Crystal record: Sm9Co5Si8 (Immm)

The starting structure is that of Sc9Ni5Ge8 (Immm), with Sc replaced by Sm, Ni replaced by Co, and Ge replaced by Si.

VASP relaxed the atoms and the lattice in PBE, with PBE PAW potentials (Si, Co, Sm_3), a 520 eV cutoff, Gaussian smearing of 0.1 eV and 6×6×6 k-points along the computed cell's own vectors. The spins are collinear and spin–orbit coupling is left out, so no moment has an orbital part. An atom's moment is the part within a sphere round it, so the atoms' moments needn't add up to the cell's.

Computing times, on virtual CPUs of a shared Intel Xeon server
Method | k-points | Work | Runs | Total CPU time
PBE (VASP) | 6×6×6 | 1 cell of 22 atoms, relaxed | 5 | 19 h
A total includes any relaxation, mostly from another method's geometry, and further runs for band edges, spin states, other properties or references, whose cells and meshes can differ.

The 4f electrons of Sm are frozen in the core, as in Sm³⁺, so no computed moment includes theirs. By Hund's rules the free ion has 0.71 μB, from spin and orbit together, and a crystal's field can lower that. The PBE formation energy is against the pure elements, each relaxed by the same method, and has no fitted corrections. In a test on known compounds, such values lay typically 0.05 eV per atom from measured enthalpies, and over 0.18 in one case of ten. It doesn't show whether the crystal is stable against other compounds.

Net spin moment of the 22-atom cell, without the 4f electrons of Sm: PBE gives 0.16 μB
Formation energy: PBE gives −0.626 eV/atom
Volume: PBE gives 19.81 Å³ per atom

In PBE the state given has no atom with a moment of 0.1 μB or more, and no gap or one of under 0.1 eV. Its spins started with sizes of 2.5 μB on Co. The crystal was first relaxed from a start with parallel spins, and two other patterns of signs were then tried at that geometry. Both ended with much the same moments as the first. An order that wasn't tried may lie lower. The relaxation kept the symmetry of the atoms and their starting spins. Any distortions of under 0.02 Å were then averaged out.

The crystal is orthorhombic (Immm). Its 22-atom cell in extended XYZ format, in Å:
22
Lattice="-4.1573 0 0 0 9.1623 0 2.0786 -4.5812 -11.4436" pbc="T T T"
Si -2.079 -1.405 -4.626
Si 0 1.28 0
Si 0 4.581 -3.096
Si 0 3.176 -6.818
Si 0 7.882 0
Si 0 5.986 -6.818
Si -2.079 0 -8.347
Si -2.079 1.405 -4.626
Co 0 2.446 -4.551
Co -2.079 2.135 -6.893
Co 0 6.716 -4.551
Co -2.079 0 0
Co -2.079 -2.135 -6.893
Sm -2.079 2.637 -1.976
Sm 0 0 -6.341
Sm -2.079 6.525 -1.976
Sm -2.079 4.581 -8.648
Sm 0 1.944 -9.467
Sm 0 -1.944 -9.467
Sm 0 0 -2.795
Sm -2.079 4.581 -5.103
Sm 0 4.581 0

Spin moments in μB, without the 4f electrons of Sm, in the same order of atoms:
PBE: 0.00 0.00 0.00 0.00 0.00 0.00 0.00 0.00 0.08 0.08 0.08 −0.01 0.08 −0.01 0.00 −0.01 0.00 −0.01 −0.01 0.00 0.00 −0.04